Tetragonal MgV4Ru from first principles

The starting structure is that of LiRuSn4 (I4/mcm), with Sn replaced by V, and Li replaced by Mg.

VASP relaxed the atoms and the lattice in PBE, with PBE PAW potentials (Mg, V_pv, Ru_pv), a 520 eV cutoff, Gaussian smearing of 0.1 eV and 6×6×6 k-points along the computed cell's own vectors. The spins are collinear and spin–orbit coupling is left out, so no moment has an orbital part. An atom's moment is the part within a sphere round it, so the atoms' moments needn't add up to the cell's.

Computing times, on virtual CPUs of a shared server
Method | k-points | Work | Runs | Total CPU time
PBE (VASP) | 6×6×6 | 1 cell of 12 atoms, relaxed | 8 | 5.6 h
A total includes any relaxation, mostly from another method's geometry, and further runs for band edges, spin states, other properties or references, whose cells and meshes can differ.

A machine-learned potential finds that the relaxed structure, once disturbed, distorts and gains about 238 meV per atom or more. The PBE formation energy is against the pure elements, each relaxed by the same method, and has no fitted corrections. In a test on known compounds, such values lay typically 0.05 eV per atom from measured enthalpies, and over 0.18 in one case of ten.

The crystal is tetragonal (I4/mcm). Its 12-atom cell in POSCAR format:
MgV4Ru
1.0
-2.9788 2.9788 5.4643
2.9788 -2.9788 5.4643
2.9788 2.9788 -5.4643
Mg V Ru
2 8 2
Direct
0.5 0.5 0
0 0 0
0.2092 0.9861 0.5
0.9861 0.4861 0.7769
0.7092 0.2092 0.2231
0.2908 0.7908 0.7769
0.0139 0.5139 0.2231
0.7908 0.0139 0.5
0.5139 0.2908 0.5
0.4861 0.7092 0.5
0.75 0.75 0
0.25 0.25 0

Spin moments in μB, in the same order of atoms:
PBE: 0.00 0.00 0.00 0.00 0.00 0.00 0.00 0.00 0.00 0.00 0.00 0.00

Property | Method and value
Net spin moment of the 12-atom cell | PBE gives 0.00 μB
Formation energy | PBE gives 0.440 eV/atom
Volume | PBE gives 16.16 Å³ per atom

In PBE the state given has no atom with a moment of 0.1 μB or more, and no gap or one of under 0.1 eV. Its spins started with sizes of 2.5 μB on V. The crystal was first relaxed from a start with parallel spins, and two other patterns of signs were then tried at that geometry. Both ended with much the same moments as the first. An order that wasn't tried may lie lower. The relaxation kept the symmetry of the atoms and their starting spins. Any distortions of under 0.02 Å were then averaged out.

As the formation energy is positive, the crystal is unstable against its elements in this method.